Relaxed structures: WHfO4

In WHfO4, one W atom in 4 was replaced by Sc or Cr. All runs used one cell of 24 atoms, in which the atoms and the lattice relaxed.

Sc substituting for W in WHfO4 (Cmmm), 1 in 4, relaxed in PBE (VASP):
{"group": "Immm", "cell": {"a": 6.819, "b": 6.949, "c": 12.42}, "sites": [["Hf", "4j", 0, 0.5, 0.1259], ["Hf", "4j", 0, 0.5, 0.3771], ["O", "4e", 0.195, 0.5, 0.5], ["O", "4f", 0.2019, 0.5, 0], ["O", "8l", 0, 0.1935, 0.1379], ["O", "8l", 0, 0.2017, 0.3753], ["O", "8m", 0.2056, 0.5, 0.2476], ["Sc", "2a", 0, 0, 0], ["W", "2c", 0, 0, 0.5], ["W", "4i", 0, 0, 0.2587]]}

Cr substituting for W in WHfO4 (Cmmm), 1 in 4, spin-polarized, relaxed in PBE (VASP):
{"group": "Immm", "cell": {"a": 6.764, "b": 6.875, "c": 12.439}, "sites": [["Cr", "2a", 0, 0, 0], ["Hf", "4j", 0, 0.5, 0.1253], ["Hf", "4j", 0, 0.5, 0.3785], ["O", "4e", 0.1996, 0.5, 0.5], ["O", "4f", 0.2026, 0.5, 0], ["O", "8l", 0, 0.1879, 0.13], ["O", "8l", 0, 0.1981, 0.3742], ["O", "8m", 0.2042, 0.5, 0.2476], ["W", "2c", 0, 0, 0.5], ["W", "4i", 0, 0, 0.2529]]}
